Computed properties of TiMo3CN3 (Pm-3m)

This crystal was built from TiNb3CN3 (Pm-3m; itself made from NbN by substitution) by replacing Nb by Mo.

How was it computed?
We optimised the atoms and lattice with plane-wave r2SCAN in our DFT code, keeping the symmetry. For comparison we relaxed it with the hybrid HSE06 (our DFT code) and PBEsol (our DFT code).

Computing times, on virtual CPUs of a shared Intel Xeon server
Method | k-points | One run
r2SCAN (our DFT code) | 9×9×9 | 34 s on 1 CPU
r2SCAN (VASP) | 9×9×9 | not given
PBEsol (our DFT code) | 9×9×9 | 25 s on 1 CPU
rMS-RPBEl (VASP) | 9×9×9 | not given
LAK (VASP) | 9×9×9 | not given
HSE06 (our DFT code) | 7×7×7 | 34 s on 4 CPUs
HSEsol (our DFT code) | 7×7×7 | 61 s on 2 CPUs
One run is the wall time to compute the 8-atom cell from scratch, at fixed geometry with those k-points, plus any analysis of its bands, orbitals and charges, which differs between methods.

A machine-learned potential finds that this structure, once disturbed, distorts and gains at least 87 meV per atom. The formation energy's elemental references include diamond-cubic C. HSE06 tends to make a metal's bands too wide and its moments too large, so a GGA is often nearer to measurement. The density of states is a broadened average over interpolated bands, and can be 20% or more from the value at the Fermi level itself.

What does the calculation predict?
Property | Method and value
Formation energy (eV/atom) | r2SCAN gives −0.531, HSE06 gives −0.397, PBEsol gives −0.590
Volume per atom (Å³) | r2SCAN gives 10.01, HSE06 gives 9.78, PBEsol gives 9.80
Bulk modulus (GPa) | HSE06 gives 360, PBEsol gives 347
Density of states at E_F (states/eV per atom) | r2SCAN gives 0.57, HSE06 gives 0.46, PBEsol gives 0.56
Shear modulus (GPa) | HSE06 gives 148, PBEsol gives 135

It has no band gap in r2SCAN, and the states at the Fermi level are mainly Mo d. It has none in HSE06 or HSEsol either. The machine-learned potential SevenNet-l3i5 disagrees on the shear modulus, giving 40 GPa. LDA in the program VASP disagrees on the formation energy, giving −0.783 eV/atom.

What is known of its stability?
At 0 K, PBEsol finds it unstable, with imaginary vibration at the zone centre (down to 244i cm⁻¹).

Where are the atoms?
The crystal is cubic (Pm-3m). Its primitive cell in extended XYZ format, in Å:
8
Lattice="4.3098 0 0 0 4.3098 0 0 0 4.3098" pbc="T T T"
C 0 0 0
N 2.155 0 2.155
N 0 2.155 2.155
N 2.155 2.155 0
Ti 2.155 2.155 2.155
Mo 0 2.155 0
Mo 2.155 0 0
Mo 0 0 2.155